In3Al4As3Sb4 (R3m)

In3Al4As3Sb4 was derived from In3Ga4As3Sb4 (R3m; itself made from GaSb by substitution) by replacing Ga by Al.

We optimised the atoms and lattice with plane-wave PBE, keeping the symmetry. We then ran the hybrid PBE0 on the result. For comparison we relaxed it with the machine-learned potential PET-OMAD-S.

Computing times, on virtual CPUs of a shared Intel Xeon (Granite Rapids) server
Method | k-points | One run
PBE | 7×7×7 | 4.2 min on 2 CPUs
r2SCAN+SOC | 7×7×7 | 10 min on 6 CPUs
PBE0 | 4×4×4 | 9.2 min on 6 CPUs
PET-OMAD-S | n/a | under 1 s on 1 CPU
One run is the wall time to compute the 14-atom cell from scratch, at fixed geometry with those k-points, plus any analysis of its bands, orbitals and charges, which differs between methods.

Trigonal, R3m (No. 160, hexagonal axes), with a = 4.386 Å, c = 75.228 Å
Al 3a (0, 0, 0.9999), 3a (0, 0, 0.2854), 3a (0, 0, 0.5764), 3a (0, 0, 0.1422)
As 3a (0, 0, 0.6095), 3a (0, 0, 0.7469), 3a (0, 0, 0.0329)
In 3a (0, 0, 0.8599), 3a (0, 0, 0.4254), 3a (0, 0, 0.7113)
Sb 3a (0, 0, 0.3212), 3a (0, 0, 0.8977), 3a (0, 0, 0.1778), 3a (0, 0, 0.4636)

Band gap (eV): PBE gives 0.00, PBE0 gives 0.68
Formation energy (eV/atom): PBE gives −0.207, PET-OMAD-S gives −0.160
Volume per atom (Å³): PBE gives 29.83, PET-OMAD-S gives 28.64
Bulk modulus (GPa): PET-OMAD-S gives 51

It has no band gap in PBE.

At 0 K, PET-OMAD-S finds no imaginary vibration in a supercell of 56 atoms.